Tetragonal BeCuO2 from first principles

BeCuO2 was built from BeZnO2 (I-42d) by replacing Zn by Cu.

We optimised the atoms and lattice with plane-wave PBEsol in VASP, keeping the symmetry. For comparison we relaxed it with the machine-learned potential MACE-MPA-0.

Computing times, on virtual CPUs of a shared server
Method | k-points | One run
PBEsol (VASP) | 12×12×12 | 4.3 min on 2 CPUs
MACE-MPA-0 | n/a | under 1 s on 1 CPU
One run is the wall time to compute the 8-atom cell from scratch, at fixed geometry with those k-points, plus any analysis of its bands, orbitals and charges, which differs between methods.

The density of states is a broadened average over interpolated bands, and can be 20% or more from the value at the Fermi level itself. The orbitals' densities at the program's own Fermi level add up to more than the PBEsol density of states. Two such values in three are over 10% too low, and some by half. PBEsol often misses the gap of magnetic compounds like this one. Bulk BeCuO2 was computed with parallel spins. At its relaxed geometry under PBEsol, the lower of two antiparallel starts ends about 30 meV per magnetic atom higher, and no other order was tried.

Tetragonal, I-42d (No. 122), with a = 4.288 Å, c = 7.576 Å
Be 4a (0, 0, 0)
O 8d (0.187, 1/4, 0.125)
Cu 4b (0, 0, 1/2)

At 0 K, MACE-MPA-0 finds no imaginary vibration in a supercell of 64 atoms.

Property | PBEsol | MACE-MPA-0
Formation energy (eV/atom) | −1.593 | −1.655
Spin moment per atom (μB) | 0.25 | n/a
Volume per atom (Å³) | 8.71 | 8.99
Bulk modulus (GPa) | n/a | 150
Density of states at E_F (states/eV per atom) | 0.36 | n/a

It has no band gap in PBEsol, and the states at the Fermi level are mainly Cu d and O p.